LiAuPbTe2 (P2/c)

LiAuPbTe2 was modelled from NaAuPbTe2 (P2/c) by replacing Na by Li.

We optimised the atoms and lattice with plane-wave r2SCAN in our DFT code, keeping the symmetry. We then ran the hybrid HSE06 (VASP) and the hybrid DD-PBE0 (VASP) on the result. For comparison we relaxed it with PBEsol (our DFT code).

Computing times, on virtual CPUs of a shared AMD EPYC server
Method | k-points | One run
r2SCAN (our DFT code) | 3×5×3 | 67 s on 1 CPU
PBEsol (our DFT code) | 3×5×3 | 31 s on 1 CPU
HSE06 (VASP) | 2×3×2 | not given
DD-PBE0 (VASP) | 2×3×2 | not given
One run is the wall time to compute the 10-atom cell from scratch, at fixed geometry with those k-points, plus any analysis of its bands, orbitals and charges, which differs between methods. One run of DD-PBE0 (VASP) leaves out the run for its permittivity.

The DD-PBE0 k-mesh misses a band edge, which was reached by a step of 0.21 eV along the r2SCAN bands. Spin-orbit coupling is left out of the properties listed below, though the crystal holds Pb and Te. DD-PBE0 is a dielectric-dependent global hybrid on PBE, whose share of exact exchange is 1/ε∞. By the cell's electronic permittivity in r2SCAN, 1/ε∞ is 9.3%.

Monoclinic, P2/c (No. 13), with a = 7.768 Å, b = 4.915 Å, c = 7.993 Å, β = 100.8°
Li 2e (0, 0.520, 1/4)
Te 4g (0.271, 0.686, 0.040)
Au 2a (0, 0, 0)
Pb 2f (1/2, 0.137, 1/4)

Property | Method and value
Band gap (eV) | r2SCAN gives 1.09, HSE06 gives 1.28, PBEsol gives 0.62, DD-PBE0 gives 1.19
Formation energy (eV/atom) | r2SCAN gives −0.529, PBEsol gives −0.396
Volume per atom (Å³) | r2SCAN gives 29.97, PBEsol gives 28.31
Bulk modulus (GPa) | PBEsol gives 28
Harmonic-mean electron mass (m_e) | r2SCAN gives 0.394, PBEsol gives 0.350
Harmonic-mean hole mass (m_e) | r2SCAN gives 0.42, PBEsol gives 0.37
Long-wavelength refractive index | r2SCAN gives 3.27
Shear modulus (GPa) | PBEsol gives 10
Debye temperature from elasticity (K) | PBEsol gives 122

In r2SCAN the gap is indirect; the valence edge is mainly Te p.

At 0 K, r2SCAN finds a vibration that is very soft or unstable.